Relaxed structures: Mo2P3

In Mo2P3, a fraction x of the P atoms was replaced by As. Every composition used one cell of 10 atoms with 6 of these sites, and the atoms and the lattice relaxed.

Mo2P3 (C2/m), relaxed in HISS:
{"group": "C2/m", "cell": {"a": 12.856, "b": 3.099, "c": 9.265, "beta": 125.04}, "sites": [["Mo", "4i", 0.1442, 0, 0.3582], ["Mo", "4i", 0.2492, 0.5, 0.8686], ["P", "4i", 0.0902, 0, 0.8211], ["P", "4i", 0.0982, 0.5, 0.1202], ["P", "4i", 0.1348, 0.5, 0.546]]}

Mo2AsP2 (Cm), relaxed in r2SCAN:
{"group": "Cm", "cell": {"a": 12.862, "b": 3.228, "c": 9.441, "beta": 124.85}, "sites": [["As", "2a", 0.0968, 0.5, 0.121], ["As", "2a", 0.1183, 0.5, 0.542], ["Mo", "2a", 0.1472, 0, 0.3633], ["Mo", "2a", 0.2521, 0.5, 0.8748], ["Mo", "2a", 0.2557, 0, 0.1321], ["Mo", "2a", 0.3574, 0.5, 0.6391], ["P", "2a", 0.0934, 0, 0.821], ["P", "2a", 0.3726, 0, 0.4571], ["P", "2a", 0.3947, 0, 0.8656], ["P", "2a", 0.4118, 0.5, 0.1839]]}

Mo2AsP2 (Cm), relaxed in PBEsol:
{"group": "Cm", "cell": {"a": 12.755, "b": 3.165, "c": 9.363, "beta": 124.52}, "sites": [["As", "2a", 0.3852, 0, 0.4569], ["As", "2a", 0.4037, 0, 0.8796], ["Mo", "2a", 0.1425, 0, 0.3604], ["Mo", "2a", 0.2435, 0.5, 0.8672], ["Mo", "2a", 0.2484, 0, 0.1252], ["Mo", "2a", 0.3523, 0.5, 0.6368], ["P", "2a", 0.0849, 0, 0.8137], ["P", "2a", 0.1058, 0.5, 0.135], ["P", "2a", 0.1241, 0.5, 0.5444], ["P", "2a", 0.4097, 0.5, 0.1808]]}

Mo2AsP2 (Cm), relaxed in HSE06:
{"group": "Cm", "cell": {"a": 12.807, "b": 3.182, "c": 9.375, "beta": 124.78}, "sites": [["As", "2a", 0.097, 0.5, 0.1202], ["As", "2a", 0.1177, 0.5, 0.5424], ["Mo", "2a", 0.1481, 0, 0.3637], ["Mo", "2a", 0.2513, 0.5, 0.8747], ["Mo", "2a", 0.2566, 0, 0.1325], ["Mo", "2a", 0.3564, 0.5, 0.6388], ["P", "2a", 0.0918, 0, 0.8215], ["P", "2a", 0.3731, 0, 0.4566], ["P", "2a", 0.3946, 0, 0.8665], ["P", "2a", 0.4134, 0.5, 0.1832]]}

Mo2As2P (Cm), relaxed in r2SCAN:
{"group": "Cm", "cell": {"a": 13.345, "b": 3.225, "c": 9.52, "beta": 124.67}, "sites": [["As", "2a", 0.085, 0, 0.8114], ["As", "2a", 0.3701, 0, 0.454], ["As", "2a", 0.4025, 0, 0.8827], ["As", "2a", 0.4101, 0.5, 0.1836], ["Mo", "2a", 0.1464, 0, 0.362], ["Mo", "2a", 0.2447, 0, 0.1277], ["Mo", "2a", 0.2469, 0.5, 0.8645], ["Mo", "2a", 0.3499, 0.5, 0.6369], ["P", "2a", 0.1057, 0.5, 0.1299], ["P", "2a", 0.1387, 0.5, 0.5472]]}

Mo2As2P (Cm), relaxed in PBEsol:
{"group": "Cm", "cell": {"a": 13.183, "b": 3.173, "c": 9.42, "beta": 124.25}, "sites": [["As", "2a", 0.0818, 0, 0.8099], ["As", "2a", 0.3752, 0, 0.4544], ["As", "2a", 0.4028, 0, 0.8834], ["As", "2a", 0.4132, 0.5, 0.185], ["Mo", "2a", 0.1474, 0, 0.3622], ["Mo", "2a", 0.2454, 0, 0.1277], ["Mo", "2a", 0.246, 0.5, 0.8641], ["Mo", "2a", 0.3482, 0.5, 0.636], ["P", "2a", 0.1062, 0.5, 0.1303], ["P", "2a", 0.1338, 0.5, 0.5471]]}

Mo2As2P (Cm), relaxed in HSE06:
{"group": "Cm", "cell": {"a": 13.334, "b": 3.165, "c": 9.473, "beta": 124.67}, "sites": [["As", "2a", 0.0834, 0, 0.8123], ["As", "2a", 0.3693, 0, 0.4528], ["As", "2a", 0.4022, 0, 0.8836], ["As", "2a", 0.4118, 0.5, 0.1829], ["Mo", "2a", 0.1469, 0, 0.3614], ["Mo", "2a", 0.2457, 0.5, 0.8649], ["Mo", "2a", 0.2458, 0, 0.1273], ["Mo", "2a", 0.3495, 0.5, 0.6373], ["P", "2a", 0.1057, 0.5, 0.1287], ["P", "2a", 0.1398, 0.5, 0.5488]]}

Mo2As2P (Cm), relaxed in HISS:
{"group": "Cm", "cell": {"a": 13.327, "b": 3.156, "c": 9.454, "beta": 124.84}, "sites": [["As", "2a", 0.0838, 0, 0.8128], ["As", "2a", 0.3672, 0, 0.4518], ["As", "2a", 0.4021, 0, 0.8835], ["As", "2a", 0.4114, 0.5, 0.1824], ["Mo", "2a", 0.1469, 0, 0.3615], ["Mo", "2a", 0.2457, 0.5, 0.8658], ["Mo", "2a", 0.2459, 0, 0.1265], ["Mo", "2a", 0.3498, 0.5, 0.6373], ["P", "2a", 0.1054, 0.5, 0.1284], ["P", "2a", 0.1417, 0.5, 0.5498]]}

Mo4As5P (Cm), relaxed in r2SCAN:
{"group": "Cm", "cell": {"a": 13.331, "b": 3.229, "c": 9.615, "beta": 124.7}, "sites": [["As", "2a", 0.0863, 0, 0.8159], ["As", "2a", 0.1285, 0.5, 0.544], ["As", "2a", 0.3722, 0, 0.4551], ["As", "2a", 0.4022, 0, 0.8807], ["As", "2a", 0.4112, 0.5, 0.1829], ["Mo", "2a", 0.1462, 0, 0.3551], ["Mo", "2a", 0.2465, 0, 0.1294], ["Mo", "2a", 0.2492, 0.5, 0.8701], ["Mo", "2a", 0.3514, 0.5, 0.6371], ["P", "2a", 0.1064, 0.5, 0.1298]]}

Mo4As5P (Cm), relaxed in PBEsol:
{"group": "Cm", "cell": {"a": 13.225, "b": 3.17, "c": 9.53, "beta": 124.39}, "sites": [["As", "2a", 0.0833, 0, 0.8142], ["As", "2a", 0.1252, 0.5, 0.5448], ["As", "2a", 0.3751, 0, 0.4542], ["As", "2a", 0.4026, 0, 0.8816], ["As", "2a", 0.4141, 0.5, 0.1843], ["Mo", "2a", 0.1469, 0, 0.3551], ["Mo", "2a", 0.2473, 0, 0.1292], ["Mo", "2a", 0.2484, 0.5, 0.8699], ["Mo", "2a", 0.3503, 0.5, 0.637], ["P", "2a", 0.1067, 0.5, 0.1297]]}

Mo4As5P (Cm), relaxed in HSE06:
{"group": "Cm", "cell": {"a": 13.31, "b": 3.173, "c": 9.564, "beta": 124.72}, "sites": [["As", "2a", 0.0847, 0, 0.8166], ["As", "2a", 0.1288, 0.5, 0.545], ["As", "2a", 0.3718, 0, 0.4542], ["As", "2a", 0.4022, 0, 0.8817], ["As", "2a", 0.4128, 0.5, 0.1822], ["Mo", "2a", 0.1469, 0, 0.3552], ["Mo", "2a", 0.2476, 0, 0.129], ["Mo", "2a", 0.2482, 0.5, 0.8704], ["Mo", "2a", 0.3506, 0.5, 0.6369], ["P", "2a", 0.1065, 0.5, 0.1288]]}

Mo2As3 (C2/m), relaxed in r2SCAN:
{"group": "C2/m", "cell": {"a": 13.409, "b": 3.275, "c": 9.665, "beta": 124.73}, "sites": [["As", "4i", 0.0868, 0, 0.8151], ["As", "4i", 0.1047, 0.5, 0.1291], ["As", "4i", 0.1289, 0.5, 0.5467], ["Mo", "4i", 0.1494, 0, 0.3657], ["Mo", "4i", 0.2482, 0.5, 0.8719]]}

Mo2As3 (C2/m), relaxed in HSE06:
{"group": "C2/m", "cell": {"a": 13.449, "b": 3.206, "c": 9.64, "beta": 124.89}, "sites": [["As", "4i", 0.0856, 0, 0.8165], ["As", "4i", 0.1047, 0.5, 0.1272], ["As", "4i", 0.1311, 0.5, 0.548], ["Mo", "4i", 0.1493, 0, 0.3639], ["Mo", "4i", 0.2472, 0.5, 0.8716]]}

Mo2As3 (C2/m), relaxed in HISS:
{"group": "C2/m", "cell": {"a": 13.443, "b": 3.198, "c": 9.624, "beta": 125.09}, "sites": [["As", "4i", 0.0861, 0, 0.8171], ["As", "4i", 0.1045, 0.5, 0.1271], ["As", "4i", 0.1332, 0.5, 0.549], ["Mo", "4i", 0.1491, 0, 0.3639], ["Mo", "4i", 0.2473, 0.5, 0.8723]]}
